Relaxed structures: Pd7Ni5

The outermost plane of Ni on both faces of a (100) film of Pd7Ni5 was replaced by Co, Cu or Au. The film has 24 atoms in its cell. They relaxed, at the in-plane lattice that an earlier step gave it.

A (100) film of Pd7Ni5, about 11 Å thick, spin-polarized, relaxed in PBEsol:
24
Lattice="10.6846 0 0 0 2.6773 0 0 0 22.1504" pbc="T T F"
Pd 0.013 0 6.444
Pd 2.672 0 6.639
Pd 5.398 0 6.685
Ni 7.971 0 6.757
Ni 1.256 1.339 8.332
Ni 3.966 1.339 8.346
Ni 6.757 1.339 8.349
Pd 9.406 1.339 8.342
Pd 5.338 0 10.03
Pd 2.55 0 10.071
Ni 0.037 0 10.183
Pd 8.034 0 10.188
Ni 1.277 1.339 11.968
Pd 3.965 1.339 11.962
Pd 6.661 1.339 12.12
Pd 9.448 1.339 12.08
Ni 0.058 0 13.818
Pd 2.593 0 13.809
Ni 5.242 0 13.802
Ni 8.032 0 13.804
Ni 4.028 1.339 15.394
Pd 6.6 1.339 15.465
Pd 9.327 1.339 15.511
Pd 1.301 1.339 15.707

A (100) film of Pd7Ni5, about 11 Å thick, spin-polarized, relaxed in r2SCAN:
24
Lattice="10.6846 0 0 0 2.6773 0 0 0 22.1504" pbc="T T F"
Pd 0.061 0 6.355
Pd 2.735 0 6.524
Pd 5.433 0 6.501
Ni 7.949 0 6.688
Ni 1.265 1.339 8.256
Ni 4.012 1.339 8.256
Ni 6.717 1.339 8.301
Pd 9.4 1.339 8.256
Pd 2.533 0 10.025
Pd 5.326 0 10.013
Ni 0.002 0 10.181
Pd 8.054 0 10.169
Ni 1.312 1.339 11.97
Pd 3.945 1.339 11.981
Pd 6.673 1.339 12.138
Pd 9.465 1.339 12.125
Ni 5.282 0 13.85
Ni 0.049 0 13.894
Pd 2.599 0 13.894
Ni 7.986 0 13.894
Ni 4.049 1.339 15.463
Pd 6.565 1.339 15.649
Pd 9.264 1.339 15.626
Pd 1.253 1.339 15.795

A (100) film of Pd7Ni5, about 11 Å thick, with Co for the outermost Ni, spin-polarized, relaxed in PBEsol:
24
Lattice="10.6846 0 0 0 2.6773 0 0 0 22.2629" pbc="T T F"
Pd 10.672 0 6.485
Pd 2.662 0 6.701
Pd 5.413 0 6.73
Co 7.963 0 6.794
Ni 1.244 1.339 8.388
Ni 3.972 1.339 8.394
Ni 6.773 1.339 8.394
Pd 9.395 1.339 8.388
Pd 2.549 0 10.122
Pd 5.339 0 10.086
Ni 0.036 0 10.242
Pd 8.037 0 10.252
Ni 1.278 1.339 12.021
Pd 3.962 1.339 12.011
Pd 9.45 1.339 12.141
Pd 6.659 1.339 12.177
Ni 0.07 0 13.875
Pd 2.604 0 13.875
Ni 5.226 0 13.869
Ni 8.027 0 13.869
Co 4.035 1.339 15.469
Pd 6.585 1.339 15.533
Pd 9.336 1.339 15.562
Pd 1.326 1.339 15.778

A (100) film of Pd7Ni5, about 11 Å thick, with Co for the outermost Ni, spin-polarized, relaxed in r2SCAN:
24
Lattice="10.6846 0 0 0 2.6773 0 0 0 22.2629" pbc="T T F"
Pd 0.061 0 6.403
Pd 2.759 0 6.577
Pd 5.499 0 6.606
Co 8.03 0 6.68
Ni 1.281 1.339 8.295
Ni 4.013 1.339 8.315
Pd 9.425 1.339 8.334
Ni 6.744 1.339 8.354
Pd 2.54 0 10.08
Pd 5.32 0 10.083
Ni 0.014 0 10.246
Pd 8.047 0 10.212
Ni 1.3 1.339 12.017
Pd 3.952 1.339 12.051
Pd 6.678 1.339 12.18
Pd 9.459 1.339 12.183
Pd 2.573 0 13.929
Ni 5.255 0 13.909
Ni 7.986 0 13.948
Ni 0.033 0 13.968
Co 3.969 1.339 15.583
Pd 6.5 1.339 15.656
Pd 9.24 1.339 15.686
Pd 1.253 1.339 15.86

A (100) film of Pd7Ni5, about 11 Å thick, with Cu for the outermost Ni, spin-polarized, relaxed in PBEsol:
24
Lattice="10.6846 0 0 0 2.6773 0 0 0 22.2629" pbc="T T F"
Pd 0.044 0 6.511
Pd 2.685 0 6.698
Cu 7.998 0 6.721
Pd 5.391 0 6.758
Ni 1.259 1.339 8.396
Ni 3.962 1.339 8.414
Ni 6.755 1.339 8.41
Pd 9.405 1.339 8.402
Pd 2.553 0 10.132
Pd 5.337 0 10.093
Pd 8.032 0 10.237
Ni 0.042 0 10.25
Ni 1.271 1.339 12.013
Pd 3.966 1.339 12.026
Pd 9.445 1.339 12.131
Pd 6.662 1.339 12.17
Ni 8.037 0 13.849
Ni 0.055 0 13.867
Pd 2.593 0 13.861
Ni 5.244 0 13.853
Cu 4.001 1.339 15.542
Pd 6.608 1.339 15.505
Pd 9.314 1.339 15.565
Pd 1.269 1.339 15.752

A (100) film of Pd7Ni5, about 11 Å thick, with Cu for the outermost Ni, spin-polarized, relaxed in r2SCAN:
24
Lattice="10.6846 0 0 0 2.6773 0 0 0 22.2629" pbc="T T F"
Pd 0.102 0 6.425
Pd 2.791 0 6.557
Pd 5.514 0 6.626
Cu 8.08 0 6.648
Ni 1.299 1.339 8.282
Ni 4.02 1.339 8.317
Ni 6.784 1.339 8.366
Pd 9.452 1.339 8.37
Pd 2.563 0 10.065
Pd 5.335 0 10.072
Pd 8.051 0 10.223
Ni 0.059 0 10.267
Ni 1.255 1.339 11.996
Pd 3.947 1.339 12.04
Pd 6.663 1.339 12.191
Pd 9.435 1.339 12.198
Pd 2.547 0 13.893
Ni 5.214 0 13.897
Ni 7.979 0 13.946
Ni 0.015 0 13.981
Cu 3.919 1.339 15.615
Pd 6.485 1.339 15.637
Pd 9.207 1.339 15.706
Pd 1.212 1.339 15.838

A (100) film of Pd7Ni5, about 11 Å thick, with Au for the outermost Ni, spin-polarized, relaxed in PBEsol:
24
Lattice="10.6846 0 0 0 2.6773 0 0 0 22.2629" pbc="T T F"
Au 8.009 0 6.422
Pd 0.087 0 6.504
Pd 2.681 0 6.688
Pd 5.323 0 6.737
Ni 1.28 1.339 8.407
Ni 3.942 1.339 8.424
Ni 6.736 1.339 8.385
Pd 9.433 1.339 8.419
Pd 5.337 0 10.087
Ni 0.048 0 10.249
Pd 2.559 0 10.154
Pd 8.017 0 10.225
Ni 1.266 1.339 12.014
Pd 3.982 1.339 12.038
Pd 9.44 1.339 12.108
Pd 6.662 1.339 12.176
Pd 2.566 0 13.844
Ni 8.057 0 13.839
Ni 0.034 0 13.856
Ni 5.262 0 13.878
Pd 6.675 1.339 15.526
Pd 9.318 1.339 15.575
Pd 1.227 1.339 15.759
Au 3.99 1.339 15.84

A (100) film of Pd7Ni5, about 11 Å thick, with Au for the outermost Ni, spin-polarized, relaxed in r2SCAN:
24
Lattice="10.6846 0 0 0 2.6773 0 0 0 22.2629" pbc="T T F"
Au 8.099 0 6.321
Pd 0.175 0 6.414
Pd 2.794 0 6.557
Pd 5.431 0 6.603
Ni 1.328 1.339 8.302
Ni 4 1.339 8.34
Ni 6.756 1.339 8.335
Pd 9.488 1.339 8.373
Pd 2.569 0 10.099
Pd 5.335 0 10.074
Pd 8.038 0 10.194
Ni 0.059 0 10.259
Ni 1.255 1.339 12.004
Pd 3.961 1.339 12.069
Pd 6.664 1.339 12.188
Pd 9.429 1.339 12.164
Pd 2.511 0 13.89
Ni 5.242 0 13.928
Ni 7.998 0 13.922
Ni 10.671 0 13.961
Pd 6.567 1.339 15.66
Pd 9.205 1.339 15.706
Pd 1.139 1.339 15.849
Au 3.9 1.339 15.942
